Magnetic moments of V5B2As (I4/mcm)

The starting structure is that of Cr5B2P (I4/mcm), with Cr replaced by V, and P replaced by As.

Method
VASP relaxed the atoms and the lattice in PBE, with PBE PAW potentials (B, V_pv, As), a 520 eV cutoff, Gaussian smearing of 0.1 eV and 6×6×6 k-points along the computed cell's own vectors. The spins are collinear and spin–orbit coupling is left out, so no moment has an orbital part. An atom's moment is the part within a sphere round it, so the atoms' moments needn't add up to the cell's.

Computing times, on virtual CPUs of a shared Intel Xeon server
Method | k-points | Work | Runs | Total CPU time
PBE (VASP) | 6×6×6 | 1 cell of 16 atoms, relaxed | 4 | 2.4 h
A total includes any relaxation, mostly from another method's geometry, and further runs for band edges, spin states, other properties or references, whose cells and meshes can differ.

The PBE formation energy is against the pure elements, each relaxed by the same method, and has no fitted corrections. In a test on known compounds, such values lay typically 0.05 eV per atom from measured enthalpies, and over 0.18 in one case of ten. It doesn't show whether the crystal is stable against other compounds.

Results
Property | Method and value
Net spin moment of the 16-atom cell | PBE gives 0.00 μB
Formation energy | PBE gives −0.696 eV/atom
Volume | PBE gives 11.40 Å³ per atom

In PBE the state given has no atom with a moment of 0.1 μB or more, and no gap or one of under 0.1 eV. Its spins started with sizes of 2.5 μB on V. The crystal was first relaxed from a start with parallel spins, and two other patterns of signs were then tried at that geometry. Both ended with much the same moments as the first. An order that wasn't tried may lie lower. The relaxation kept the symmetry of the atoms and their starting spins. Any distortions of under 0.02 Å were then averaged out.

Structure
The crystal is tetragonal, I4/mcm (No. 140), with a = 5.803 Å, c = 10.837 Å. These and the sites are of the conventional cell, and the computed one has 16 atoms.

Element | Site | Position | Spin moment in PBE (μB)
B | 8h | 0.1156, 0.3844, 0 | 0.00
V | 4c | 0, 0, 0 | 0.00
V | 16l | 0.3321, 0.1679, 0.1358 | 0.00
As | 4a | 0, 0, 1/4 | 0.00